Magnetic moments of Fe3NiTi2O8 (C2/c)

The starting structure is that of Fe2TiO4 (C2/c), with the Fe on one of its sites replaced by Ni.

VASP relaxed the atoms and the lattice in PBE+U, with PBE PAW potentials (O, Ti_pv, Fe_pv, Ni_pv), a 520 eV cutoff, Gaussian smearing of 0.05 eV, U = 5.3 eV on Fe d, U = 6.2 eV on Ni d and 5×5×2 k-points along the computed cell's own vectors. r2SCAN was run once at that geometry, with no U, from the same starting spins. The spins are collinear and spin–orbit coupling is left out, so no moment has an orbital part. An atom's moment is the part within a sphere round it, so the atoms' moments needn't add up to the cell's. In a test, such moments on V to Ni lay typically 0.2 to 0.4 μB from measured ordered moments. In a test, a search of spin orders like the one below ended with antiparallel spins for three in four known antiferromagnets, and with parallel ones for seven in eight ferromagnets.

Computing times, on virtual CPUs of a shared server
Method | k-points | Work | Runs | Total CPU time
PBE+U (VASP) | 5×5×2 | 1 cell of 28 atoms, relaxed | 9 | 36 h
r2SCAN (VASP) | 5×5×2 | 1 cell of 28 atoms, fixed geometry | 1 | 3.1 h
A total includes any relaxation, mostly from another method's geometry, and further runs for band edges, spin states, other properties or references, whose cells and meshes can differ.

The PBE+U formation energy is against the pure elements, each relaxed by the same method but with no U on Fe or Ni. It includes the fitted corrections of Wang et al. (2021) that the Materials Project uses: −0.687 eV for each O, −2.256 eV for each Fe and −2.541 eV for each Ni. In a test on known compounds, such values lay typically 0.05 eV per atom from measured enthalpies, and over 0.18 in one case of ten. It doesn't show whether the crystal is stable against other compounds.

The crystal is monoclinic, C2/c (No. 15), with a = 10.594 Å, b = 6.074 Å, c = 10.599 Å, β = 110.8°. These and the sites are of the conventional cell, and the computed one has 28 atoms.

Element | Site | Position | Spin moment in PBE+U (μB) | Spin moment in r2SCAN (μB)
O | 8f | 0.1149, 0.2435, 0.1034 | −0.03 | −0.05
O | 8f | 0.1106, 0.2233, 0.6324 | −0.01 | 0.00
O | 8f | 0.3825, 0.0322, 0.1332 | −0.02 | −0.04
O | 8f | 0.3889, 0.4915, 0.1162 | −0.02 | 0.00
Ti | 4e | 0, 0.7365, 1/4 | 0.04 | 0.09
Ti | 4a | 0, 0, 0 | 0.04 | 0.02
Fe | 4b | 0, 1/2, 0 | −3.72 | −3.64
Fe | 8f | 0.1835, 0.2443, 0.3068 | 3.71 | 3.57
Ni | 4c | 1/4, 1/4, 0 | −1.76 | −1.63

Net spin moment of the 28-atom cell: PBE+U gives 4.00 μB, r2SCAN gives 4.00 μB
Formation energy: PBE+U gives −2.337 eV/atom
Volume: PBE+U gives 11.38 Å³ per atom

In PBE+U the state given has antiparallel spins that don't cancel, and a gap at the computed k-points. Its spins started with sizes of 5 μB on Fe and 3 μB on Ni. The crystal was first relaxed from a start with parallel spins, and two other patterns of signs were then tried at that geometry. The lower lay 19 meV per atom of Fe or Ni below the first state, so it was relaxed in its turn and is the one given. The first had parallel spins, with a net moment of 28.00 μB for this cell. An order that wasn't tried may lie lower. The relaxation kept the symmetry of the atoms and their starting spins. Any distortions of under 0.02 Å were then averaged out.